RbK3Cl8 (P1)

This crystal was modelled from KCl2 (C2/m) by replacing 25% of the K by Rb in an ordered pattern.

Method
Structure relaxed by PBEsol in the program VASP. Also run on that structure: G0W0@r2SCAN (VASP). Relaxed separately: the machine-learned potential PET-MAD-S 1.6.

Computing times, on virtual CPUs of a shared AMD EPYC server
Method | k-points | One run
PBEsol (VASP) | 4×4×3 | not given
r2SCAN (GPAW) | 4×4×3 | 24 min on 8 CPUs
HSE06 (VASP) | 2×2×2 | not given
HSEsol (VASP) | 2×2×2 | not given
G0W0@r2SCAN (VASP) | 2×2×2 | not given
evGW0@r2SCAN (VASP) | 2×2×2 | not given
PET-MAD-S 1.6 | n/a | under 1 s on 1 CPU
One run is the wall time to compute the 12-atom cell from scratch, at fixed geometry with those k-points, plus any analysis of its bands, orbitals and charges, which differs between methods.

The G0W0@r2SCAN gap is rough, as its basis and k-mesh aren't fully converged.

Structure
The crystal is triclinic (P1). Its primitive cell in POSCAR format:
RbK3Cl8
1.0
-0.1027 -4.3896 4.4647
0.1026 -4.39 -4.4653
9.8523 2.1953 -0.1986
Cl Rb K
8 1 3
Direct
0.3021 0.0214 0.6447
0.8002 0.5211 0.6451
0.203 0.4757 0.3622
0.7065 0.9774 0.3635
0.2709 0.1917 0.8975
0.7542 0.6819 0.9007
0.2389 0.3281 0.0967
0.7186 0.8128 0.0997
0.1924 0.9617 0.3064
0.6946 0.4683 0.3277
0.3078 0.5299 0.6762
0.8106 0.0301 0.6798

K has 7 Cl at 3.09 to 3.37 Å; Rb has 7 Cl at 3.16 to 3.35 Å.

Properties
Property | Method and value
Band gap (eV) | PBEsol gives 2.72, G0W0@r2SCAN gives 5.39
Formation energy (eV/atom) | PBEsol gives −1.381, PET-MAD-S 1.6 gives −1.546
Volume per atom (Å³) | PBEsol gives 32.17, PET-MAD-S 1.6 gives 33.06
Bulk modulus (GPa) | PET-MAD-S 1.6 gives 13

In PBEsol the gap is direct in this ordered cell; the valence edge is mainly Cl p; the conduction edge is mainly Cl p. The self-consistent evGW0@r2SCAN in the program VASP gives a band gap of 5.80 eV.

Stability
At 0 K, PET-MAD-S 1.6 finds no imaginary vibration at the zone centre.